Computed properties of SnVGe2 (Pmmn)

SnVGe2 was modelled from SnSiGe2 (Pmn21; itself made from SiGe by substitution) by replacing Si by V.

Method
The geometry is from r2SCAN (VASP, 500 eV cutoff) under symmetry constraints. Values from PBEsol (GPAW) and the machine-learned potential PET-MAD-S 1.6 follow a separate relaxation.

Computing times, on virtual CPUs of a shared server
Method | k-points | One run
r2SCAN (VASP) | 9×5×7 | not given
r2SCAN (GPAW) | 9×5×7 | 2.1 min on 8 CPUs
PBEsol (GPAW) | 9×5×7 | 4.7 min on 2 CPUs
PET-MAD-S 1.6 | n/a | under 1 s on 1 CPU
One run is the wall time to compute the 8-atom cell from scratch, at fixed geometry with those k-points, plus any analysis of its bands, orbitals and charges, which differs between methods.

An atom moved by 1.5 Å as the cell relaxed, so its bonds may not be those that it was built with. The cell's proportions changed by 41% as it relaxed. To within 0.02 Å, the relaxed crystal has the higher symmetry P4/nmm. A machine-learned potential finds that this structure, once disturbed, distorts and gains at least 78 meV per atom. In a test of crystals so near a higher symmetry, about one in twenty had stopped over 1 meV per atom short of its minimum. The density of states is a broadened average over interpolated bands, and can be 20% or more from the value at the Fermi level itself.

Structure
The crystal is orthorhombic (Pmmn). Its primitive cell in POSCAR format:
SnVGe2
1.0
4.5177 0 0
0 7.6272 0
0 0 4.5075
V Ge Sn
2 4 2
Direct
0 0.9473 0.125
0.5 0.0527 0.625
0 0.174 0.625
0.5 0.174 0.125
0 0.826 0.625
0.5 0.826 0.125
0 0.5545 0.125
0.5 0.4455 0.625

Stability
At 0 K, PET-MAD-S 1.6 finds almost no stiffness against one strain. In r2SCAN it is unstable against its elements.

Properties
Property | r2SCAN | PBEsol | PET-MAD-S 1.6
Formation energy (eV/atom) | 0.179 | 0.029 | 0.176
Volume per atom (Å³) | 19.41 | 18.48 | 19.27
Density of states at E_F (states/eV per atom) | 0.70 | 0.75 | n/a

It has no band gap in r2SCAN, and the states at the Fermi level are mainly V d.